Relaxed structures: Sr2Ga2Ge

Films of Sr2Ga2Ge were cut with (001) or (010) faces. Each has the bulk's composition, and bare surfaces. Indices refer to the conventional cell of the ordered crystal (C2/m). The in-plane lattice was held at the bulk's, and all atoms relaxed.

The (001) surface of Sr2Ga2Ge (C2/m), 10.5 Å film, relaxed in r2SCAN:
10
Lattice="4.2403 0 0 -2.1201 6.045 0 0 0 21.2941" pbc="T T F"
Sr 0 3.96 6.328
Ga 2.12 1.387 6.608
Ge 2.12 2.914 8.688
Sr 0 0.401 9.161
Ga 0 3.91 9.609
Ga 0 5.273 11.685
Sr 2.12 2.737 12.134
Ge 0 0.224 12.607
Ga 0 1.752 14.686
Sr 0 5.224 14.966

The (001) surface of Sr2Ga2Ge (C2/m), 10.5 Å film, relaxed in PBEsol:
10
Lattice="4.2069 0 0 -2.1034 5.9863 0 0 0 21.2941" pbc="T T F"
Sr 0 3.876 6.372
Ga 2.103 1.31 6.638
Ge 2.103 2.848 8.708
Sr 0 0.379 9.188
Ga 0 3.885 9.598
Ga 0 5.209 11.696
Sr 2.103 2.729 12.106
Ge 0 0.26 12.586
Ga 0 1.798 14.656
Sr 0 5.218 14.922
